Co4PtGe4 (I4/mmm)

Co4PtGe4 was derived from Co4PtNi4 (I4/mmm) by replacing Ni by Ge.

Method
VASP relaxed the cell in PBEsol, with PBE PAW potentials (Co, Ge_d, Pt), a 500 eV cutoff, Gaussian smearing of 0.1 eV. A copy was also relaxed with the machine-learned potential MACE-MPA-0.

Computing times, on virtual CPUs of a shared Intel Xeon server
Method | k-points | One run
PBEsol (VASP) | 10×10×10 | not given
MACE-MPA-0 | n/a | under 1 s on 1 CPU
PBEsol+DMFT (w2dynamics) | 10×10×10 | 6.9 min on 8 CPUs
One run is the wall time to compute the 9-atom cell from scratch, at fixed geometry with those k-points, plus any analysis of its bands, orbitals and charges, which differs between methods. DMFT's k-points and times are for primitive cells, which can have fewer atoms, and one run covers its bands and all the iterations of its loop.

A machine-learned potential finds that this structure, once disturbed, distorts and gains at least 244 meV per atom. The density of states is a broadened average over interpolated bands, and can be 20% or more from the value at the Fermi level itself. The spins were started parallel, and another order may lie lower.

Properties
Method | Formation energy (eV/atom) | Spin moment per atom (μB) | Volume per atom (Å³) | Density of states at E_F (states/eV per atom)
PBEsol | 0.050 | 0.09 | 12.73 | 0.86
MACE-MPA-0 | 0.066 | n/a | 13.38 | n/a

It has no band gap in PBEsol, and the states at the Fermi level are mainly Co d. Dynamical mean-field theory (PBEsol+DMFT in w2dynamics; U = 7.3 eV and J = 0.88 eV on Co d) describes the paramagnet at 600 K. Such results depend on U and J. The paramagnet is a Fermi liquid. It has a mass enhancement of 1.7 and no large unscreened d moment.

Stability
At 0 K, MACE-MPA-0 finds it unstable, with imaginary vibration at the zone centre (down to 80i cm⁻¹). In PBEsol it is unstable against its elements.

Structure
The crystal is tetragonal (I4/mmm). Its primitive cell in POSCAR format:
Co4PtGe4
1.0
-3.9503 1.8354 -3.9503
3.9503 1.8354 3.9503
3.9503 -1.8354 -3.9503
Co Ge Pt
4 4 1
Direct
0 0.3488 0.3488
0 0.6512 0.6512
0.3488 0 0.3488
0.6512 0 0.6512
0.329 0.329 0.658
0.671 0.671 0.342
0.329 0.671 0
0.671 0.329 0
0 0 0